Relaxed structures: Pb5Ge2Sn3

Biaxial strain was applied to Pb5Ge2Sn3 in the (010) plane. Positive strain is tensile. Indices refer to the conventional cell of the ordered crystal (Imm2). On the tetragonal axes of the simpler crystal in which Pb and Sn aren't told apart, (010) is of the type {100}. The atoms and the rest of the lattice relaxed, so that the only stress is the imposed one.

Pb5Ge2Sn3 (Imm2), -1% biaxial strain in the (010) plane, relaxed in r2SCAN (VASP):
{"group": "Imm2", "cell": {"a": 4.577, "b": 4.693, "c": 33.046}, "sites": [["Ge", "2a", 0, 0, 0.0988], ["Ge", "2b", 0, 0.5, 0.3516], ["Pb", "2a", 0, 0, 0.3067], ["Pb", "2a", 0, 0, 0.5031], ["Pb", "2a", 0, 0, 0.6952], ["Pb", "2a", 0, 0, 0.8988], ["Pb", "2b", 0, 0.5, 0.749], ["Sn", "2b", 0, 0.5, 0.1415], ["Sn", "2b", 0, 0.5, 0.5548], ["Sn", "2b", 0, 0.5, 0.9505]]}

Pb5Ge2Sn3 (Imm2), -1% biaxial strain in the (010) plane, relaxed in PBEsol (VASP):
{"group": "Imm2", "cell": {"a": 4.548, "b": 4.674, "c": 32.919}, "sites": [["Ge", "2a", 0, 0, 0.0988], ["Ge", "2b", 0, 0.5, 0.3516], ["Pb", "2a", 0, 0, 0.3069], ["Pb", "2a", 0, 0, 0.5032], ["Pb", "2a", 0, 0, 0.6951], ["Pb", "2a", 0, 0, 0.8988], ["Pb", "2b", 0, 0.5, 0.7489], ["Sn", "2b", 0, 0.5, 0.1413], ["Sn", "2b", 0, 0.5, 0.5548], ["Sn", "2b", 0, 0.5, 0.9505]]}

Pb5Ge2Sn3 (Imm2), +1% biaxial strain in the (010) plane, relaxed in r2SCAN (VASP):
{"group": "Imm2", "cell": {"a": 4.612, "b": 4.669, "c": 33.713}, "sites": [["Ge", "2a", 0, 0, 0.1479], ["Ge", "2b", 0, 0.5, 0.9016], ["Pb", "2a", 0, 0, 0.7502], ["Pb", "2b", 0, 0.5, 0.102], ["Pb", "2b", 0, 0.5, 0.3054], ["Pb", "2b", 0, 0.5, 0.4976], ["Pb", "2b", 0, 0.5, 0.6942], ["Sn", "2a", 0, 0, 0.3577], ["Sn", "2a", 0, 0, 0.5488], ["Sn", "2a", 0, 0, 0.9445]]}

Pb5Ge2Sn3 (Imm2), +1% biaxial strain in the (010) plane, relaxed in PBEsol (VASP):
{"group": "Imm2", "cell": {"a": 4.588, "b": 4.64, "c": 33.584}, "sites": [["Ge", "2a", 0, 0, 0.1479], ["Ge", "2b", 0, 0.5, 0.9016], ["Pb", "2a", 0, 0, 0.7503], ["Pb", "2b", 0, 0.5, 0.102], ["Pb", "2b", 0, 0.5, 0.3055], ["Pb", "2b", 0, 0.5, 0.4976], ["Pb", "2b", 0, 0.5, 0.6941], ["Sn", "2a", 0, 0, 0.3578], ["Sn", "2a", 0, 0, 0.5488], ["Sn", "2a", 0, 0, 0.9445]]}

Pb5Ge2Sn3 (Imm2), +2% biaxial strain in the (010) plane, relaxed in r2SCAN (VASP):
{"group": "Imm2", "cell": {"a": 4.57, "b": 4.715, "c": 34.047}, "sites": [["Ge", "2a", 0, 0, 0.9018], ["Ge", "2b", 0, 0.5, 0.1476], ["Pb", "2a", 0, 0, 0.1023], ["Pb", "2a", 0, 0, 0.3059], ["Pb", "2a", 0, 0, 0.498], ["Pb", "2a", 0, 0, 0.6945], ["Pb", "2b", 0, 0.5, 0.7496], ["Sn", "2b", 0, 0.5, 0.3575], ["Sn", "2b", 0, 0.5, 0.5485], ["Sn", "2b", 0, 0.5, 0.9443]]}

Pb5Ge2Sn3 (Imm2), +2% biaxial strain in the (010) plane, relaxed in PBEsol (VASP):
{"group": "Imm2", "cell": {"a": 4.535, "b": 4.686, "c": 33.917}, "sites": [["Ge", "2a", 0, 0, 0.1475], ["Ge", "2b", 0, 0.5, 0.9019], ["Pb", "2a", 0, 0, 0.7494], ["Pb", "2b", 0, 0.5, 0.1025], ["Pb", "2b", 0, 0.5, 0.3061], ["Pb", "2b", 0, 0.5, 0.498], ["Pb", "2b", 0, 0.5, 0.6944], ["Sn", "2a", 0, 0, 0.3576], ["Sn", "2a", 0, 0, 0.5484], ["Sn", "2a", 0, 0, 0.9441]]}

Pb5Ge2Sn3 (Imm2), +2% biaxial strain in the (010) plane, other dimensions held, relaxed in r2SCAN (VASP):
{"group": "Imm2", "cell": {"a": 4.651, "b": 4.715, "c": 34.047}, "sites": [["Ge", "2a", 0, 0, 0.9016], ["Ge", "2b", 0, 0.5, 0.1479], ["Pb", "2a", 0, 0, 0.1019], ["Pb", "2a", 0, 0, 0.3055], ["Pb", "2a", 0, 0, 0.4976], ["Pb", "2a", 0, 0, 0.6942], ["Pb", "2b", 0, 0.5, 0.7503], ["Sn", "2b", 0, 0.5, 0.3577], ["Sn", "2b", 0, 0.5, 0.5487], ["Sn", "2b", 0, 0.5, 0.9445]]}

Pb5Ge2Sn3 (Imm2), +2% biaxial strain in the (010) plane, other dimensions held, relaxed in PBEsol (VASP):
{"group": "Imm2", "cell": {"a": 4.631, "b": 4.686, "c": 33.917}, "sites": [["Ge", "2a", 0, 0, 0.1478], ["Ge", "2b", 0, 0.5, 0.9016], ["Pb", "2a", 0, 0, 0.7504], ["Pb", "2b", 0, 0.5, 0.1019], ["Pb", "2b", 0, 0.5, 0.3056], ["Pb", "2b", 0, 0.5, 0.4976], ["Pb", "2b", 0, 0.5, 0.694], ["Sn", "2a", 0, 0, 0.3579], ["Sn", "2a", 0, 0, 0.5487], ["Sn", "2a", 0, 0, 0.9445]]}
